Mo3TiN4 (R-3m)

This crystal was modelled from Zr3TiN4 (R-3m; itself made from ZrN by substitution) by replacing Zr by Mo.

We optimised the atoms and lattice with plane-wave PBEsol in VASP, keeping the symmetry. For comparison we relaxed it with the machine-learned potential MACE-MPA-0.

Computing times, on virtual CPUs of a shared server
Method | k-points | One run
PBEsol (VASP) | 13×13×13 | 1.9 min on 4 CPUs
LAK (VASP) | 13×13×13 | 3.8 min on 6 CPUs
MACE-MPA-0 | n/a | under 1 s on 1 CPU
One run is the wall time to compute the 8-atom cell from scratch, at fixed geometry with those k-points, plus any analysis of its bands, orbitals and charges, which differs between methods.

A machine-learned potential finds that this structure, once disturbed, distorts and gains at least 113 meV per atom. The density of states is a broadened average over interpolated bands, and can be 20% or more from the value at the Fermi level itself.

The crystal is trigonal (R-3m). Its primitive cell in POSCAR format:
Mo3TiN4
1.0
2.9187 0 0
1.4594 2.5277 0
-1.4594 -0.8426 10.5236
N Ti Mo
4 1 3
Direct
0.8708 0.8708 0.6123
0.6233 0.6233 0.8699
0.3767 0.3767 0.1301
0.1292 0.1292 0.3877
0.5 0.5 0.5
0 0 0
0.7552 0.7552 0.2655
0.2448 0.2448 0.7345

Method | Formation energy (eV/atom) | Volume per atom (Å³) | Density of states at E_F (states/eV per atom)
PBEsol | −0.740 | 9.70 | 0.55
MACE-MPA-0 | −0.572 | 10.26 | n/a

It has no band gap in PBEsol, and the states at the Fermi level are mainly Mo d. Local-orbital LDA in the program SIESTA disagrees on the formation energy, giving −1.170 eV/atom.

At 0 K, MACE-MPA-0 finds it unstable against strain.